Relaxed structures: NbSe2

One point defect at a time was put into NbSe2: Se vacancy (site 1 of 2); Se vacancy (site 2 of 2); Nb interstitial. The perfect cell has 36 atoms. Its lattice was held, and the atoms relaxed.

A neutral Se vacancy (site 1 of 2) in NbSe2 (P63/mmc), 36-atom cell, relaxed in PBE+D3(BJ) (VASP):
{"group": "P31m", "cell": {"a": 5.928, "c": 24.293}, "sites": [["Nb", "3c", 0, 0.6088, 0.9973], ["Nb", "3c", 0, 0.6657, 0.2521], ["Nb", "3c", 0, 0.6659, 0.7481], ["Nb", "3c", 0, 0.6664, 0.5001], ["Se", "1a", 0, 0, 0.4308], ["Se", "1a", 0, 0, 0.6794], ["Se", "1a", 0, 0, 0.8164], ["Se", "2b", "1/3", "2/3", 0.0718], ["Se", "2b", "1/3", "2/3", 0.4309], ["Se", "2b", "1/3", "2/3", 0.6794], ["Se", "2b", "1/3", "2/3", 0.8178], ["Se", "3c", 0, 0.3072, 0.9305], ["Se", "3c", 0, 0.3323, 0.1829], ["Se", "3c", 0, 0.3331, 0.5695], ["Se", "3c", 0, 0.3332, 0.3209]]}

A neutral Se vacancy (site 2 of 2) in NbSe2 (P63/mmc), 36-atom cell, relaxed in PBE+D3(BJ) (VASP):
{"group": "P31m", "cell": {"a": 5.928, "c": 24.293}, "sites": [["Nb", "3c", 0, 0.3333, 0.7501], ["Nb", "3c", 0, 0.3341, 0.5018], ["Nb", "3c", 0, 0.3342, 0.9984], ["Nb", "3c", 0, 0.3791, 0.2527], ["Se", "1a", 0, 0, 0.2975], ["Se", "1a", 0, 0, 0.571], ["Se", "1a", 0, 0, 0.9293], ["Se", "2b", "1/3", "2/3", 0.18], ["Se", "2b", "1/3", "2/3", 0.3251], ["Se", "2b", "1/3", "2/3", 0.571], ["Se", "2b", "1/3", "2/3", 0.9293], ["Se", "3c", 0, 0.6666, 0.6812], ["Se", "3c", 0, 0.6666, 0.819], ["Se", "3c", 0, 0.6683, 0.0681], ["Se", "3c", 0, 0.6689, 0.4322]]}

A neutral Nb interstitial in NbSe2 (P63/mmc), 36-atom cell, relaxed in PBE+D3(BJ) (VASP):
{"group": "P31m", "cell": {"a": 5.928, "c": 24.293}, "sites": [["Nb", "1a", 0, 0, 0.0025], ["Nb", "1a", 0, 0, 0.2482], ["Nb", "1a", 0, 0, 0.4958], ["Nb", "1a", 0, 0, 0.6229], ["Nb", "1a", 0, 0, 0.7552], ["Nb", "2b", "1/3", "2/3", 0.0026], ["Nb", "2b", "1/3", "2/3", 0.2481], ["Nb", "2b", "1/3", "2/3", 0.4927], ["Nb", "2b", "1/3", "2/3", 0.7559], ["Se", "3c", 0, 0.3298, 0.4249], ["Se", "3c", 0, 0.3313, 0.8243], ["Se", "3c", 0, 0.3333, 0.0717], ["Se", "3c", 0, 0.344, 0.686], ["Se", "3c", 0, 0.6484, 0.564], ["Se", "3c", 0, 0.6664, 0.1794], ["Se", "3c", 0, 0.6667, 0.9334], ["Se", "3c", 0, 0.667, 0.3169]]}
